Trigonal Sc4GaAl3N8 from first principles

Sc4GaAl3N8 was modelled from Sc4InAl3N8 (R3m; itself made from ScN by substitution) by replacing In by Ga.

The geometry is from r2SCAN (our DFT code, 500 eV cutoff) under symmetry constraints. Values from the hybrid HSE06 (our DFT code) follow a separate relaxation.

Computing times, on virtual CPUs of a shared AMD EPYC server
Method | k-points | One run
r2SCAN (our DFT code) | 10×10×10 | 3.4 min on 2 CPUs
r2SCAN+D3(BJ) (our DFT code) | 10×10×10 | 2.1 min on 1 CPU
DD-r2SCANH (our DFT code) | 6×6×6 | 83 s on 6 CPUs
HSE06 (our DFT code) | 5×5×5 | 1.8 min on 2 CPUs
One run is the wall time to compute the 16-atom cell from scratch, at fixed geometry with those k-points, plus any analysis of its bands, orbitals and charges, which differs between methods. One run of DD-r2SCANH (our DFT code) leaves out the run for its permittivity. Semilocal runs correct the energies, forces and stresses of HSE06 (our DFT code) for a coarse k-mesh, and a single run's time leaves them out.

For the thermal conductivity, force constants were fitted to randomly displaced supercells, with k-meshes of their own, for the phonons' Boltzmann equation with three-phonon, four-phonon and isotope scattering. The crystal is perfect, ordered and at its 0 K volume, and conduction and scattering by electrons are left out. With r2SCAN or PBEsol, half of about 90 measured crystals came within a fifth and nine in ten within a factor of 2, not counting the softest and most anharmonic, for which no value is given. Heat that tunnels between modes is added, by Wigner's formula. Where vibrations are sensitive to thermal motion, as here, PBEsol has typically come out a sixth too low. A random alloy can conduct several times less than an ordered one, and tens of times less if its masses differ widely. A learned potential lacks long-range dipole forces, and is typically 10 to 25% from DFT. The HSE06 k-mesh is coarse, which can put its gap about 0.05 eV off.

The crystal is trigonal (R3m). Its primitive cell in extended XYZ format, in Å:
16
Lattice="-3.0418 0 0 1.5209 -2.6343 0 1.5209 0.8781 19.8878" pbc="T T T"
N 0 -1.756 1.25
N 0 0 3.895
N -1.521 -0.878 6.546
N 0 -1.756 8.83
N 0 0 11.119
N 1.521 -0.878 13.577
N 0 -1.756 15.841
N 0 0 18.492
Al 0 0 7.67
Al 1.521 -0.878 9.985
Al 0 0 14.718
Sc 0 -1.756 19.815
Sc -1.521 -0.878 2.572
Sc 0 -1.756 5.22
Sc 1.521 -0.878 17.167
Ga 0 -1.756 12.349

At 0 K, r2SCAN finds no imaginary vibration at the zone centre.

Band gap (eV): r2SCAN gives 0.60, HSE06 gives 1.25
Formation energy (eV/atom): r2SCAN gives −1.580, HSE06 gives −1.481
Volume per atom (Å³): r2SCAN gives 9.96, HSE06 gives 9.90
Mean lattice thermal conductivity at 300 K (W/(m K)): r2SCAN gives 8.88

In r2SCAN the gap is indirect; the valence edge is mainly N p; the conduction edge is mainly Sc d. LDA in the program VASP disagrees on the band gap, giving 0.14 eV. PBEsol in our DFT code disagrees on the band gap, giving 0.18 eV.